Relaxed structures: InNbO4

In InNbO4, one In atom in 4 was replaced by Si, Ga or Cd. All runs used one cell of 24 atoms, in which the atoms and the lattice relaxed.

InNbO4 (P2/c), relaxed in r2SCAN+D3(BJ)-ATM:
{"group": "P2/c", "cell": {"a": 4.852, "b": 5.783, "c": 5.144, "beta": 91.01}, "sites": [["In", "2e", 0, 0.1815, 0.75], ["Nb", "2f", 0.5, 0.3214, 0.25], ["O", "4g", 0.2404, 0.118, 0.0982], ["O", "4g", 0.2846, 0.3979, 0.5613]]}

Si substituting for In in InNbO4 (P2/c), 1 in 4, spin-polarized, relaxed in r2SCAN:
24
Lattice="-4.648 0 -5.1409 4.7953 0 -5.0927 4.7217 -5.6635 0.0241" pbc="T T T"
Nb 2.49 -3.864 -8.942
In 0.163 -0.983 -8.823
O 3.456 -2.21 -8.041
O 3.827 -4.866 -7.919
O 1.409 -3.379 -7.398
O 1.195 -0.53 -7.003
Si 4.814 -4.675 -6.372
Nb 2.504 -1.835 -6.383
O -1.011 -0.53 -5.789
O 3.649 -3.597 -5.616
O 3.64 -0.676 -5.461
O -1.225 -3.379 -5.394
O 5.801 -4.866 -4.825
O 1.408 -2.313 -4.822
O 1.19 -5.054 -4.665
O 6.172 -2.21 -4.703
In 0.021 -0.983 -3.969
Nb 2.416 -3.865 -3.826
O 3.642 -5.054 -2.986
O 3.424 -2.313 -2.829
O 1.193 -0.676 -2.19
O 1.183 -3.597 -2.035
In 4.74 -4.671 -1.255
Nb 2.328 -1.835 -1.269

Si substituting for In in InNbO4 (P2/c), 1 in 4, spin-polarized, relaxed in PBEsol:
24
Lattice="-4.6366 0 -5.1153 4.7913 0 -5.0743 4.714 -5.6764 0.0205" pbc="T T T"
Nb 2.492 -3.857 -8.906
In 0.148 -0.993 -8.785
O 3.469 -2.223 -8.007
O 3.831 -4.868 -7.878
O 1.396 -3.372 -7.358
O 1.193 -0.526 -6.968
Nb 2.498 -1.849 -6.372
Si 4.811 -4.71 -6.348
O -1 -0.526 -5.769
O 3.628 -3.6 -5.555
O 3.637 -0.667 -5.461
O -1.202 -3.372 -5.379
O 5.791 -4.868 -4.818
O 1.432 -2.333 -4.784
O 6.152 -2.223 -4.688
O 1.217 -5.066 -4.605
In 0.045 -0.993 -3.952
Nb 2.415 -3.864 -3.811
O 3.613 -5.066 -3.016
O 3.398 -2.333 -2.838
O 1.193 -0.667 -2.161
O 1.202 -3.6 -2.066
In 4.733 -4.689 -1.253
Nb 2.332 -1.849 -1.25

Si substituting for In in InNbO4 (P2/c), 1 in 4, spin-polarized, relaxed in r2SCAN+D3(BJ)-ATM:
24
Lattice="-4.64 0 -5.1325 4.7863 0 -5.0836 4.7132 -5.6478 0.0244" pbc="T T T"
Nb 2.485 -3.858 -8.927
In 0.168 -0.982 -8.805
O 3.45 -2.206 -8.025
O 3.822 -4.855 -7.905
O 1.402 -3.366 -7.387
O 1.194 -0.523 -6.989
Si 4.805 -4.673 -6.361
Nb 2.505 -1.832 -6.367
O -1.011 -0.523 -5.782
O 3.642 -3.584 -5.606
O -1.219 -3.366 -5.383
O 3.631 -0.666 -5.445
O 5.787 -4.855 -4.817
O 1.4 -2.308 -4.813
O 1.193 -5.044 -4.659
O 6.159 -2.206 -4.697
In 0.015 -0.982 -3.965
Nb 2.411 -3.852 -3.819
O 3.63 -5.044 -2.979
O 3.423 -2.308 -2.825
O 1.192 -0.666 -2.193
O 1.181 -3.584 -2.032
In 4.731 -4.656 -1.253
Nb 2.318 -1.832 -1.271

Ga substituting for In in InNbO4 (P2/c), 1 in 4, relaxed in r2SCAN:
24
Lattice="-4.7058 0 -5.1266 4.8622 0 -5.0848 4.784 -5.7566 0.0209" pbc="T T T"
Nb 2.529 -3.925 -8.925
In 0.14 -1.015 -8.851
O 3.804 -5.008 -8.023
O 3.536 -2.259 -7.996
O 1.447 -3.449 -7.357
O 1.25 -0.634 -7.069
Ga 4.882 -4.717 -6.361
Nb 2.522 -1.853 -6.386
O -1.054 -0.634 -5.696
O 3.568 -3.562 -5.469
O 3.719 -0.684 -5.529
O -1.252 -3.449 -5.407
O 1.455 -2.326 -4.785
O 5.96 -5.008 -4.699
O 6.228 -2.259 -4.726
O 1.225 -5.103 -4.603
In 0.056 -1.015 -3.913
Nb 2.451 -3.915 -3.819
O 3.676 -5.103 -3.035
O 3.446 -2.326 -2.853
O 1.334 -3.562 -2.169
O 1.182 -0.684 -2.109
In 4.804 -4.735 -1.256
Nb 2.379 -1.853 -1.251

Ga substituting for In in InNbO4 (P2/c), 1 in 4, relaxed in PBEsol:
24
Lattice="-4.6975 0 -5.1179 4.8551 0 -5.0776 4.7763 -5.7536 0.0202" pbc="T T T"
Nb 2.526 -3.915 -8.911
In 0.143 -1.012 -8.836
O 3.798 -5.001 -8.013
O 3.529 -2.263 -7.987
O 1.447 -3.443 -7.341
O 1.251 -0.633 -7.051
Ga 4.875 -4.719 -6.352
Nb 2.519 -1.864 -6.375
O -1.054 -0.633 -5.693
O 3.556 -3.553 -5.462
O 3.713 -0.688 -5.522
O -1.25 -3.443 -5.403
O 1.452 -2.328 -4.774
O 5.952 -5.001 -4.691
O 6.22 -2.263 -4.717
O 1.224 -5.099 -4.593
In 0.054 -1.012 -3.908
Nb 2.447 -3.903 -3.813
O 3.67 -5.099 -3.034
O 3.443 -2.328 -2.852
O 1.339 -3.553 -2.165
O 1.181 -0.688 -2.104
In 4.796 -4.737 -1.254
Nb 2.376 -1.864 -1.251

Ga substituting for In in InNbO4 (P2/c), 1 in 4, relaxed in r2SCAN+D3(BJ)-ATM:
24
Lattice="-4.6995 0 -5.1188 4.854 0 -5.0755 4.7767 -5.743 0.0217" pbc="T T T"
Nb 2.524 -3.919 -8.909
In 0.138 -1.015 -8.835
O 3.797 -4.999 -8.008
O 3.531 -2.256 -7.982
O 1.441 -3.437 -7.346
O 1.247 -0.628 -7.056
Nb 2.518 -1.848 -6.375
Ga 4.873 -4.708 -6.35
O -1.054 -0.628 -5.687
O 3.563 -3.55 -5.459
O 3.712 -0.678 -5.516
O -1.248 -3.437 -5.397
O 1.45 -2.324 -4.777
O 5.949 -4.999 -4.692
O 6.215 -2.256 -4.718
O 1.224 -5.096 -4.597
In 0.055 -1.015 -3.908
Nb 2.446 -3.908 -3.812
O 3.668 -5.096 -3.027
O 3.443 -2.324 -2.847
O 1.329 -3.55 -2.165
O 1.181 -0.678 -2.108
In 4.796 -4.722 -1.253
Nb 2.374 -1.848 -1.249

Cd substituting for In in InNbO4 (P2/c), 1 in 4, spin-polarized, relaxed in r2SCAN:
24
Lattice="-4.77 0 -5.1588 4.993 0 -5.1762 4.8815 -5.8338 -0.0087" pbc="T T T"
In 0.201 -1.053 -9.05
Nb 2.636 -3.936 -9.047
O 3.869 -5.159 -8.327
O 3.674 -2.329 -8.066
O 1.569 -3.527 -7.421
O 1.356 -0.748 -7.281
Cd 5.021 -4.762 -6.468
Nb 2.589 -1.875 -6.456
O 3.842 -0.685 -5.689
O -1.077 -0.748 -5.638
O -1.29 -3.527 -5.498
O 3.563 -3.473 -5.455
O 1.485 -2.304 -4.856
O 6.368 -2.329 -4.871
O 1.267 -5.134 -4.663
O 6.173 -5.159 -4.609
Nb 2.524 -3.96 -3.88
In 0.078 -1.053 -3.869
O 3.782 -5.134 -3.097
O 3.564 -2.304 -2.904
O 1.486 -3.473 -2.305
O 1.207 -0.685 -2.071
In 4.909 -4.772 -1.301
Nb 2.46 -1.875 -1.304

Cd substituting for In in InNbO4 (P2/c), 1 in 4, spin-polarized, relaxed in PBEsol:
24
Lattice="-4.7605 0 -5.1493 4.9774 0 -5.1614 4.869 -5.8311 -0.0061" pbc="T T T"
Nb 2.624 -3.93 -9.025
In 0.195 -1.047 -9.026
O 3.857 -5.151 -8.306
O 3.656 -2.329 -8.051
O 1.563 -3.521 -7.398
O 1.346 -0.75 -7.255
Cd 5.005 -4.769 -6.45
Nb 2.581 -1.885 -6.439
O 3.829 -0.688 -5.676
O -1.075 -0.75 -5.633
O -1.292 -3.521 -5.49
O 3.554 -3.471 -5.45
O 1.482 -2.308 -4.836
O 6.353 -2.329 -4.85
O 6.152 -5.151 -4.595
O 1.263 -5.127 -4.649
Nb 2.516 -3.946 -3.87
In 0.076 -1.047 -3.862
O 3.769 -5.127 -3.09
O 3.549 -2.308 -2.903
O 1.477 -3.471 -2.289
O 1.203 -0.688 -2.063
In 4.896 -4.772 -1.295
Nb 2.451 -1.885 -1.3

Cd substituting for In in InNbO4 (P2/c), 1 in 4, spin-polarized, relaxed in r2SCAN+D3(BJ)-ATM:
24
Lattice="-4.7625 0 -5.1497 4.9839 0 -5.1659 4.8732 -5.8185 -0.0081" pbc="T T T"
Nb 2.63 -3.927 -9.03
In 0.199 -1.053 -9.033
O 3.86 -5.151 -8.307
O 3.669 -2.326 -8.049
O 1.562 -3.514 -7.409
O 1.353 -0.74 -7.267
Cd 5.012 -4.749 -6.455
Nb 2.584 -1.868 -6.444
O 3.833 -0.678 -5.676
O -1.076 -0.74 -5.627
O -1.285 -3.514 -5.485
O 3.561 -3.462 -5.444
O 6.354 -2.326 -4.862
O 1.479 -2.302 -4.848
O 1.265 -5.126 -4.655
O 6.164 -5.151 -4.604
Nb 2.52 -3.952 -3.872
In 0.078 -1.053 -3.862
O 3.775 -5.126 -3.089
O 3.56 -2.302 -2.897
O 1.479 -3.462 -2.301
O 1.206 -0.678 -2.068
In 4.901 -4.757 -1.298
Nb 2.455 -1.868 -1.301
